Ba4Ge3O10 (I4/mmm)

This crystal was built from Ba4Sn3O10 (I4/mmm) by replacing Sn by Ge.

Method
r2SCAN: meta-GGA DFT (our DFT code), gave the structure
G0W0@PBEsol: many-body GW (VASP), at the r2SCAN geometry
PBEsol: plane-wave DFT (our DFT code), relaxed for itself
DD-r2SCANH+SOC: dielectric-dependent hybrid DFT (our DFT code), at the r2SCAN geometry

Computing times, on virtual CPUs of a shared AMD EPYC server
Method | k-points | One run
r2SCAN (our DFT code) | 7×7×7 | 1.8 min on 1 CPU
r2SCAN (VASP) | 7×7×7 | not given
PBEsol (our DFT code) | 7×7×7 | 64 s on 1 CPU
LAK (VASP) | 7×7×7 | not given
HSE06 (our DFT code) | 4×4×4 | 62 s on 2 CPUs
DD-r2SCANH+SOC (our DFT code) | 4×4×4 | 3.8 min on 12 CPUs
G0W0@PBEsol (VASP) | 4×4×4 | not given
One run is the wall time to compute the 17-atom cell from scratch, at fixed geometry with those k-points, plus any analysis of its bands, orbitals and charges, which differs between methods. One run of DD-r2SCANH+SOC (our DFT code) leaves out the run for its permittivity.

The G0W0@PBEsol gap is rough, as its basis and k-mesh aren't fully converged. DD-r2SCANH is a dielectric-dependent global hybrid on r2SCAN, whose share of exact exchange is 1/ε∞. By the cell's electronic permittivity in r2SCAN, 1/ε∞ is 20.7%.

Structure
The crystal is tetragonal, I4/mmm (No. 139), with a = 3.946 Å, c = 28.751 Å. Its sites are O 4c (0, 1/2, 0), 4e (0, 0, 0.0676), 4e (0, 0, 0.2007), 8g (0, 1/2, 0.1358); Ge 2a (0, 0, 0), 4e (0, 0, 0.1357); Ba 4e (0, 0, 0.2988), 4e (0, 0, 0.4325). Ge has 6 O at 1.87 to 1.97 Å.

Properties
Band gap (eV): r2SCAN gives 1.03, G0W0@PBEsol gives 1.80, PBEsol gives 0.55, DD-r2SCANH+SOC gives 2.74
Formation energy (eV/atom): r2SCAN gives −2.414, PBEsol gives −2.322
Volume per atom (Å³): r2SCAN gives 13.17, PBEsol gives 13.02
Bulk modulus (GPa): PBEsol gives 130
Harmonic-mean electron mass (m_e): r2SCAN gives 0.304, PBEsol gives 0.258
Shear modulus (GPa): PBEsol gives 74
Debye temperature from elasticity (K): PBEsol gives 460
Highest TO phonon at Γ (cm⁻¹): PBEsol gives 591

In r2SCAN the gap is indirect; the valence edge is mainly O p; the conduction edge is mainly Ge s and O p.

Stability
At 0 K, PBEsol finds no imaginary vibration at the zone centre, though the machine-learned potential MACE-MPA-0 finds it unstable, with imaginary vibration in a supercell of 68 atoms (down to 143i cm⁻¹).